Relaxed structures: AlB3N4

Hydrostatic pressure was applied to AlB3N4. The atoms and the lattice relaxed at each pressure.

AlB3N4 (Imm2), unstable to distortion according to a learned potential, relaxed in r2SCAN+D3(BJ) (VASP):
{"group": "Imm2", "cell": {"a": 2.631, "b": 13.361, "c": 4.689}, "sites": [["Al", "2a", 0, 0, 0.9719], ["B", "2b", 0, 0.5, 0.9757], ["B", "4d", 0, 0.2505, 0.0221], ["N", "2a", 0, 0, 0.6118], ["N", "2b", 0, 0.5, 0.6851], ["N", "4d", 0, 0.251, 0.3556]]}

AlB3N4 (Imm2), unstable to distortion according to a learned potential, relaxed in rev-vdW-DF2 (VASP):
{"group": "Imm2", "cell": {"a": 2.644, "b": 13.273, "c": 4.714}, "sites": [["Al", "2a", 0, 0, 0.0276], ["B", "2b", 0, 0.5, 0.0233], ["B", "4d", 0, 0.2505, 0.9786], ["N", "2a", 0, 0, 0.3882], ["N", "2b", 0, 0.5, 0.3135], ["N", "4d", 0, 0.2509, 0.6451]]}

AlB3N4 (Imm2), at 1.5 GPa, relaxed in r2SCAN+D3(BJ) (VASP):
{"group": "Imm2", "cell": {"a": 2.626, "b": 12.866, "c": 4.683}, "sites": [["Al", "2a", 0, 0, 0.0285], ["B", "2b", 0, 0.5, 0.0244], ["B", "4d", 0, 0.2506, 0.9776], ["N", "2a", 0, 0, 0.3884], ["N", "2b", 0, 0.5, 0.3149], ["N", "4d", 0, 0.2512, 0.6443]]}

AlB3N4 (Imm2), at 1.5 GPa, relaxed in rev-vdW-DF2 (VASP):
{"group": "Imm2", "cell": {"a": 2.639, "b": 12.759, "c": 4.708}, "sites": [["Al", "2a", 0, 0, 0.0276], ["B", "2b", 0, 0.5, 0.023], ["B", "4d", 0, 0.2506, 0.9787], ["N", "2a", 0, 0, 0.3881], ["N", "2b", 0, 0.5, 0.3131], ["N", "4d", 0, 0.2512, 0.6454]]}

AlB3N4 (Imm2), at 3 GPa, relaxed in r2SCAN+D3(BJ) (VASP):
{"group": "Imm2", "cell": {"a": 2.621, "b": 12.518, "c": 4.677}, "sites": [["Al", "2a", 0, 0, 0.0286], ["B", "2b", 0, 0.5, 0.0243], ["B", "4d", 0, 0.2507, 0.9776], ["N", "2a", 0, 0, 0.3885], ["N", "2b", 0, 0.5, 0.3147], ["N", "4d", 0, 0.2514, 0.6444]]}

AlB3N4 (Imm2), at 3 GPa, relaxed in rev-vdW-DF2 (VASP):
{"group": "Imm2", "cell": {"a": 2.634, "b": 12.402, "c": 4.703}, "sites": [["Al", "2a", 0, 0, 0.0278], ["B", "2b", 0, 0.5, 0.0229], ["B", "4d", 0, 0.2507, 0.9787], ["N", "2a", 0, 0, 0.3881], ["N", "2b", 0, 0.5, 0.313], ["N", "4d", 0, 0.2514, 0.6454]]}

AlB3N4 (Imm2), at 4.5 GPa, relaxed in r2SCAN+D3(BJ) (VASP):
{"group": "Imm2", "cell": {"a": 2.616, "b": 12.245, "c": 4.672}, "sites": [["Al", "2a", 0, 0, 0.029], ["B", "2b", 0, 0.5, 0.0245], ["B", "4d", 0, 0.2508, 0.9773], ["N", "2a", 0, 0, 0.3887], ["N", "2b", 0, 0.5, 0.3148], ["N", "4d", 0, 0.2516, 0.6442]]}

AlB3N4 (Imm2), at 4.5 GPa, relaxed in rev-vdW-DF2 (VASP):
{"group": "Imm2", "cell": {"a": 2.629, "b": 12.124, "c": 4.698}, "sites": [["Al", "2a", 0, 0, 0.028], ["B", "2b", 0, 0.5, 0.0229], ["B", "4d", 0, 0.2508, 0.9785], ["N", "2a", 0, 0, 0.3882], ["N", "2b", 0, 0.5, 0.3128], ["N", "4d", 0, 0.2516, 0.6455]]}
